Crystal record: V2WGe2 (P4/mbm)

This crystal was derived from Ti2WGe2 (P4/mbm) by replacing Ti by V.

Method
Structure relaxed by r2SCAN in a DFT program. Relaxed separately: the hybrid HSEsol, PBEsol and the machine-learned potential PET-OMat-S.

Computing times, on virtual CPUs of a shared Intel Xeon server
Method | k-points | One run
r2SCAN | 5×5×9 | 67 s on 1 CPU
PBEsol | 5×5×9 | 34 s on 1 CPU
r2SCAN+SOC | 5×5×9 | 96 s on 2 CPUs
HSEsol | 5×5×9 | 96 s on 6 CPUs
PET-OMat-S | n/a | under 1 s on 1 CPU
PBEsol+DMFT (w2dynamics) | 10×6×6 | not given
One run is the wall time to compute the 10-atom cell from scratch, at fixed geometry with those k-points, plus any analysis of its bands, orbitals and charges, which differs between methods. DMFT's k-points and times are for primitive cells, which can have fewer atoms, and one run covers its bands and all the iterations of its loop.

HSEsol tends to make a metal's bands too wide and its moments too large, so a GGA is often nearer to measurement. HSEsol is HSE06's screened hybrid on PBEsol in place of PBE. The density of states is a broadened average over interpolated bands, and can be 20% or more from the value at the Fermi level itself.

Structure
data_V2WGe2
_symmetry_space_group_name_H-M 'P4/mbm'
_symmetry_Int_Tables_number 127
_cell_length_a 6.6
_cell_length_b 6.6
_cell_length_c 3.282
_cell_angle_alpha 90
_cell_angle_beta 90
_cell_angle_gamma 90
loop_
_atom_site_label
_atom_site_fract_x
_atom_site_fract_y
_atom_site_fract_z
V1 0.3355 0.1645 0
Ge1 0.1354 0.3646 0.5
W1 0 0 0.5

Stability
At 0 K, PBEsol finds no imaginary vibration at the zone centre, though PET-OMat-S finds it unstable, with imaginary vibration at the zone centre (down to 64i cm⁻¹).

Properties
Property | r2SCAN | HSEsol | PBEsol | PET-OMat-S
Formation energy (eV/atom) | −0.093 | n/a | −0.144 | −0.083
Volume per atom (Å³) | 14.30 | 13.80 | 14.07 | 14.58
Bulk modulus (GPa) | 202 | n/a | 204 | 182
Density of states at E_F (states/eV per atom) | 0.77 | 0.52 | 0.89 | n/a
Shear modulus (GPa) | 92 | n/a | 86 | 61
Debye temperature from elasticity (K) | 416 | n/a | 402 | 340
Highest phonon at Γ (cm⁻¹) | n/a | n/a | 336 | 311

It has no band gap in r2SCAN, and the states at the Fermi level are mainly V d and W d. It has none in HSEsol either. Dynamical mean-field theory (PBEsol+DMFT in w2dynamics; U = 4.9 eV and J = 0.64 eV on V d) describes the paramagnet at 600 K. Such results depend on U and J. The paramagnet is a Fermi liquid. It has a mass enhancement of 1.3 and no large unscreened d moment.